Relaxed structures: MoIr

One point defect at a time was put into MoIr: Ir-on-Mo antisite; N interstitial. The perfect cell has 36 atoms. Its lattice was held, and the atoms relaxed.

A neutral Ir-on-Mo antisite in MoIr (P-6m2), 36-atom cell, relaxed in PBEsol (VASP):
{"group": "P-6m2", "cell": {"a": 8.254, "c": 8.882}, "sites": [["Ir", "1a", 0, 0, 0], ["Ir", "6n", 0.1107, 0.5553, 0.2496], ["Ir", "6n", 0.1113, 0.2225, 0.251], ["Ir", "6n", 0.4448, 0.2224, 0.2504], ["Mo", "1b", 0, 0, 0.5], ["Mo", "1c", "1/3", "2/3", 0], ["Mo", "1d", "1/3", "2/3", 0.5], ["Mo", "1e", "2/3", "1/3", 0], ["Mo", "1f", "2/3", "1/3", 0.5], ["Mo", "6l", 0.0009, 0.331, 0], ["Mo", "6m", 0.0011, 0.3331, 0.5]]}

A neutral N interstitial in MoIr (P-6m2), 36-atom cell, relaxed in PBEsol (VASP):
{"group": "P3m1", "cell": {"a": 8.254, "c": 8.882}, "sites": [["Ir", "3d", 0.2231, 0.1115, 0.748], ["Ir", "3d", 0.2232, 0.4463, 0.7475], ["Ir", "3d", 0.2237, 0.4474, 0.2519], ["Ir", "3d", 0.2393, 0.1197, 0.2558], ["Ir", "3d", 0.5553, 0.1105, 0.7502], ["Ir", "3d", 0.5553, 0.1107, 0.2506], ["Mo", "3d", 0.11, 0.555, 0.0005], ["Mo", "3d", 0.1112, 0.5556, 0.5003], ["Mo", "3d", 0.1113, 0.2227, 0.5006], ["Mo", "3d", 0.1165, 0.2329, 0.9969], ["Mo", "3d", 0.4451, 0.2226, 0.5008], ["Mo", "3d", 0.4462, 0.2231, 0.9978], ["N", "1a", 0, 0, 0.1223]]}
